Computed properties of MoCoPd2 (P4/mmm)

This crystal was modelled from MnCoNi2 (P4/mmm) by replacing Mn by Mo, then replacing Ni by Pd.

The geometry is from PBEsol (GPAW, 650 eV cutoff) under symmetry constraints. Single-point runs followed with MS1 (VASP). Values from the machine-learned potential MACE-MPA-0 and r2SCAN (VASP) follow a separate relaxation.

Computing times, on virtual CPUs of a shared AMD EPYC server
Method | k-points | One run
PBEsol (GPAW) | 11×11×10 | 3.1 min on 8 CPUs
r2SCAN (VASP) | 11×11×10 | not given
MS1 (VASP) | 11×11×10 | not given
MACE-MPA-0 | n/a | under 1 s on 1 CPU
PBEsol+DMFT (w2dynamics) | 16×16×16 | not given
One run is the wall time to compute the 4-atom cell from scratch, at fixed geometry with those k-points, plus any analysis of its bands, orbitals and charges, which differs between methods. DMFT's k-points and times are for primitive cells, which can have fewer atoms, and one run covers its bands and all the iterations of its loop.

A machine-learned potential finds that this structure, once disturbed, distorts and gains at least 43 meV per atom. The Fermi velocity is from interpolated bands, which at times puts it 10 to 20% too low. MS1 is a meta-GGA “made simple”, with one fitted parameter. The density of states is a broadened average over interpolated bands, and can be 20% or more from the value at the Fermi level itself. The spins were started parallel, and another order may lie lower.

Tetragonal, P4/mmm (No. 123), with a = 3.729 Å, c = 3.903 Å
Mo 1a (0, 0, 0)
Co 1c (1/2, 1/2, 0)
Pd 2e (0, 1/2, 1/2)

Property | PBEsol | MACE-MPA-0 | r2SCAN | MS1
Formation energy (eV/atom) | 0.111 | 0.131 | n/a | n/a
Spin moment per atom (μB) | 0.22 | n/a | 0.58 | 0.59
Volume per atom (Å³) | 13.57 | 14.07 | n/a | n/a
Bulk modulus (GPa) | n/a | 211 | n/a | n/a
Density of states at E_F (states/eV per atom) | 1.30 | n/a | 1.23 | 1.14
Mean Fermi velocity (10⁵ m/s) | 2.4 | n/a | 2.6 | 2.6

It has no band gap in PBEsol, and the states at the Fermi level are mainly Mo d, Co d and Pd d. Dynamical mean-field theory (PBEsol+DMFT in w2dynamics; U = 7.3 eV and J = 0.88 eV on Co d; U = 3.2 eV and J = 0.53 eV on Mo d; U = 5.1 eV and J = 0.7 eV on Pd d) describes the paramagnet at 600 K. Such results depend on U and J. The paramagnet is a Fermi liquid. It has a mass enhancement of 1.5 and no large unscreened d moment.

At 0 K, MACE-MPA-0 finds it unstable, with imaginary vibration in a supercell of 32 atoms (down to 62i cm⁻¹). In PBEsol it is unstable against its elements.